VZn8 (I4/mmm)

This crystal was derived from VPd8 (I4/mmm) by replacing Pd by Zn.

The geometry is from r2SCAN (our DFT code, 500 eV cutoff) under symmetry constraints. Single-point runs followed with PBEsol+SOC (VASP). Values from the hybrid HSE06 (our DFT code) and PBEsol (our DFT code) follow a separate relaxation.

Computing times, on virtual CPUs of a shared AMD EPYC server
Method | k-points | One run
r2SCAN (our DFT code) | 9×9×9 | 1.9 min on 1 CPU
PBEsol (our DFT code) | 9×9×9 | 58 s on 1 CPU
PBEsol+SOC (VASP) | 9×9×9 | not given
r2SCAN+D3(BJ)-ATM (our DFT code) | 9×9×9 | 79 s on 1 CPU
HSE06 (our DFT code) | 9×9×9 | 79 s on 16 CPUs
HSE12s (our DFT code) | 9×9×9 | 78 s on 16 CPUs
PBEsol+DMFT (w2dynamics) | 10×10×10 | not given
One run is the wall time to compute the 9-atom cell from scratch, at fixed geometry with those k-points, plus any analysis of its bands, orbitals and charges, which differs between methods. DMFT's k-points and times are for primitive cells, which can have fewer atoms, and one run covers its bands and all the iterations of its loop.

r2SCAN tends to overstate a metal's moments. HSE06 tends to make a metal's bands too wide and its moments too large, so a GGA is often nearer to measurement. The density of states is a broadened average over interpolated bands, and can be 20% or more from the value at the Fermi level itself. Bulk VZn8 was computed with parallel spins. At its relaxed geometry under PBEsol, the lower of two antiparallel starts ends within 15 meV per magnetic atom, so the true order is left open. That test may not hold for r2SCAN, which finds much larger moments.

{"space_group": "I4/mmm (No. 139)", "abc_angstrom": [8.111, 8.111, 3.851], "angles": [90, 90, 90], "sites": [["V", "2a", 0, 0, 0], ["Zn", "8h", 0.3312, 0.3312, 0], ["Zn", "8i", 0, 0.3358, 0]]}

Property | r2SCAN | HSE06 | PBEsol | PBEsol+SOC
Formation energy (eV/atom) | 0.015 | −0.006 | 0.035 | n/a
Spin moment per atom (μB) | 0.22 | 0.24 | 0.11 | 0.13
Volume per atom (Å³) | 14.07 | 14.82 | 13.73 | n/a
Bulk modulus (GPa) | 85 | n/a | 105 | n/a
Density of states at E_F (states/eV per atom) | 0.38 | 0.25 | 0.50 | 0.51
Shear modulus (GPa) | 34 | n/a | 41 | n/a
Debye temperature from elasticity (K) | 294 | n/a | 321 | n/a
Highest phonon at Γ (cm⁻¹) | n/a | n/a | 231 | n/a

It has no band gap in r2SCAN, and the states at the Fermi level are mainly V d and Zn p. It has none in HSE06 or HSE12s either. Dynamical mean-field theory (PBEsol+DMFT in w2dynamics; U = 4.9 eV and J = 0.64 eV on V d) describes the paramagnet at 600 K. Such results depend on U and J. The paramagnet is a bad metal, in which d electrons of V scatter too strongly to form quasiparticles, so it has no mass enhancement. It has unscreened d moments of up to 2.4 μB.

At 0 K, PBEsol finds no imaginary vibration at the zone centre.